Crystal record: CsRb5Au2C8N8 (P1)

This crystal was built from K3CuC4N4 (R3c) by replacing Cu by Au, then replacing K by Cs, then replacing 83.3% of the Cs by Rb in an ordered pattern.

How was it computed?
The geometry is from r2SCAN (500 eV cutoff). Values from the hybrid HSE06 follow a separate relaxation.

Computing times, on virtual CPUs of a shared AMD EPYC server
Method | k-points | One run
r2SCAN | 3×3×3 | 1.7 min on 2 CPUs
HSE06 | 2×2×2 | 68 s on 2 CPUs
HISS+SOC | 2×2×2 | 2.5 min on 12 CPUs
One run is the wall time to compute the 24-atom cell from scratch, at fixed geometry with those k-points, plus any analysis of its bands, orbitals and charges, which differs between methods. Semilocal runs correct the energies, forces and stresses of HSE06 and HISS+SOC for a coarse k-mesh, and a single run's time leaves them out.

The formation energy's elemental references include diamond-cubic C. The HSE06 k-mesh is coarse, which can put its gap about 0.05 eV off.

Where are the atoms?
Triclinic, P1 (No. 1), with a = 8.400 Å, b = 8.533 Å, c = 8.565 Å, α = 74.1°, β = 71.6°, γ = 74.1°
C (0.836, 0.814, 0.841), (0.315, 0.330, 0.327), (0.459, 0.681, 0.290), (0.671, 0.293, 0.470), (0.280, 0.476, 0.682), (0.201, 0.944, 0.778), (0.807, 0.178, 0.967), (0.971, 0.793, 0.183)
N (0.774, 0.741, 0.787), (0.249, 0.268, 0.265), (0.805, 0.209, 0.478), (0.202, 0.476, 0.821), (0.454, 0.817, 0.212), (0.720, 0.310, 0.971), (0.959, 0.713, 0.319), (0.337, 0.933, 0.683)
Rb (0.950, 0.429, 0.613), (0.423, 0.607, 0.960), (0.609, 0.988, 0.371), (0.908, 0.466, 0.122), (0.102, 0.920, 0.463)
Cs (0.461, 0.113, 0.898)
Au (0.956, 0.941, 0.944), (0.434, 0.443, 0.439)

What does the calculation predict?
Property | Method and value
Band gap (eV) | r2SCAN gives 4.63, HSE06 gives 5.63
Formation energy (eV/atom) | r2SCAN gives −0.270, HSE06 gives −0.167
Volume per atom (Å³) | r2SCAN gives 22.84, HSE06 gives 23.97
Harmonic-mean electron mass (m_e) | r2SCAN gives 2.332, HSE06 gives 1.251

What is known of its stability?
At 0 K, r2SCAN finds a vibration that is very soft or unstable, though HSE06 finds no imaginary vibration at the zone centre.